Relaxed structures: Si2GeSn

Films of Si2GeSn with (11-20) faces were cut to different thicknesses. Hydrogen caps every broken bond. The in-plane lattice was held at the bulk's, and all atoms relaxed.

Si2GeSn (P3m1), relaxed in PBEsol:
{"group": "P3m1", "cell": {"a": 4.062, "c": 6.731}, "sites": [["Ge", "1a", 0, 0, 0.0628], ["Si", "1a", 0, 0, 0.4214], ["Si", "1c", "2/3", "1/3", 0.951], ["Sn", "1c", "2/3", "1/3", 0.5649]]}

The (11-20) surface of Si2GeSn (P3m1), 4.1 Å film, hydrogen-capped, relaxed in PBEsol:
16
Lattice="6.7304 0 0 0 7.0361 0 0 0 17.834" pbc="T T F"
H 3.425 6.775 6.457
H 3.471 2.712 6.693
H 0.126 2.903 6.706
H 6.531 6.455 6.748
Si 3.905 3.511 7.892
Sn 2.939 5.885 7.853
Ge 6.297 3.559 7.993
Si 0.361 5.813 7.99
Ge 6.297 0.041 9.841
Si 0.361 2.295 9.844
Si 3.905 7.029 9.942
Sn 2.939 2.367 9.981
H 6.531 2.937 11.086
H 3.471 6.23 11.141
H 0.126 6.421 11.128
H 3.425 3.257 11.377

The (11-20) surface of Si2GeSn (P3m1), 6.1 Å film, hydrogen-capped, relaxed in PBEsol:
20
Lattice="6.7304 0 0 0 7.0361 0 0 0 19.8651" pbc="T T F"
H 3.38 6.802 6.439
H 3.517 2.705 6.629
H 0.167 2.911 6.756
H 6.501 6.447 6.795
Si 3.906 3.507 7.842
Sn 2.93 5.878 7.828
Ge 6.298 3.551 8.036
Si 0.35 5.822 8.038
Ge 6.297 0.024 9.933
Si 0.347 2.317 9.933
Sn 2.945 2.358 9.933
Si 3.886 7.006 9.933
Ge 6.298 3.551 11.829
Si 0.35 5.822 11.827
Si 3.906 3.507 12.023
Sn 2.93 5.878 12.037
H 0.167 2.911 13.109
H 6.501 6.447 13.07
H 3.517 2.705 13.236
H 3.38 6.802 13.426

The (11-20) surface of Si2GeSn (P3m1), 8.1 Å film, hydrogen-capped, relaxed in PBEsol:
24
Lattice="6.7304 0 0 0 7.0361 0 0 0 21.8961" pbc="T T F"
H 3.342 6.794 6.387
H 3.549 2.7 6.603
H 0.192 2.911 6.804
H 6.476 6.451 6.842
Si 3.908 3.51 7.821
Sn 2.93 5.877 7.792
Ge 6.295 3.555 8.07
Si 0.355 5.824 8.071
Sn 2.939 2.357 9.907
Si 3.889 7.014 9.891
Ge 6.303 0.017 9.976
Si 0.338 2.329 9.979
Ge 6.303 3.535 11.92
Si 0.338 5.847 11.918
Si 3.889 3.496 12.005
Sn 2.939 5.875 11.989
Ge 6.295 0.037 13.826
Si 0.355 2.306 13.825
Sn 2.93 2.359 14.104
Si 3.908 7.028 14.075
H 6.476 2.933 15.055
H 0.192 6.429 15.093
H 3.549 6.218 15.293
H 3.342 3.276 15.51
